Relaxed structures: W3ZrS4Se4

Biaxial strain was applied to W3ZrS4Se4 in the (0001) plane. Positive strain is tensile. The atoms and the rest of the lattice relaxed, so that the only stress is the imposed one.

W3ZrS4Se4 (P-6m2), -2.4% biaxial strain in the (0001) plane, relaxed in PBE+D3(BJ) (VASP):
{"group": "P-6m2", "cell": {"a": 3.199, "c": 25.334}, "sites": [["S", "2g", 0, 0, 0.1849], ["S", "2g", 0, 0, 0.3079], ["Se", "2i", "2/3", "1/3", 0.0678], ["Se", "2i", "2/3", "1/3", 0.4249], ["W", "1a", 0, 0, 0], ["W", "2i", "2/3", "1/3", 0.2464], ["Zr", "1b", 0, 0, 0.5]]}

W3ZrS4Se4 (P-6m2), -1.2% biaxial strain in the (0001) plane, relaxed in PBE+D3(BJ) (VASP):
{"group": "P-6m2", "cell": {"a": 3.239, "c": 25.178}, "sites": [["S", "2g", 0, 0, 0.1854], ["S", "2g", 0, 0, 0.3081], ["Se", "2i", "2/3", "1/3", 0.0676], ["Se", "2i", "2/3", "1/3", 0.4258], ["W", "1a", 0, 0, 0], ["W", "2i", "2/3", "1/3", 0.2468], ["Zr", "1b", 0, 0, 0.5]]}

W3ZrS4Se4 (P-6m2), +1.2% biaxial strain in the (0001) plane, relaxed in PBE+D3(BJ) (VASP):
{"group": "P-6m2", "cell": {"a": 3.317, "c": 24.911}, "sites": [["S", "2g", 0, 0, 0.1861], ["S", "2g", 0, 0, 0.3082], ["Se", "2i", "2/3", "1/3", 0.0671], ["Se", "2i", "2/3", "1/3", 0.4271], ["W", "1a", 0, 0, 0], ["W", "2i", "2/3", "1/3", 0.2471], ["Zr", "1b", 0, 0, 0.5]]}

W3ZrS4Se4 (P-6m2), +2.4% biaxial strain in the (0001) plane, relaxed in PBE+D3(BJ) (VASP):
{"group": "P-6m2", "cell": {"a": 3.357, "c": 24.788}, "sites": [["S", "2g", 0, 0, 0.1866], ["S", "2g", 0, 0, 0.3083], ["Se", "2i", "2/3", "1/3", 0.0669], ["Se", "2i", "2/3", "1/3", 0.4278], ["W", "1a", 0, 0, 0], ["W", "2i", "2/3", "1/3", 0.2474], ["Zr", "1b", 0, 0, 0.5]]}

W3ZrS4Se4 (P-6m2), +2.4% biaxial strain in the (0001) plane, other dimensions held, relaxed in PBE+D3(BJ) (VASP):
{"group": "P-6m2", "cell": {"a": 3.357, "c": 25.043}, "sites": [["S", "2g", 0, 0, 0.1871], ["S", "2g", 0, 0, 0.3076], ["Se", "2i", "2/3", "1/3", 0.0663], ["Se", "2i", "2/3", "1/3", 0.4284], ["W", "1a", 0, 0, 0], ["W", "2i", "2/3", "1/3", 0.2473], ["Zr", "1b", 0, 0, 0.5]]}
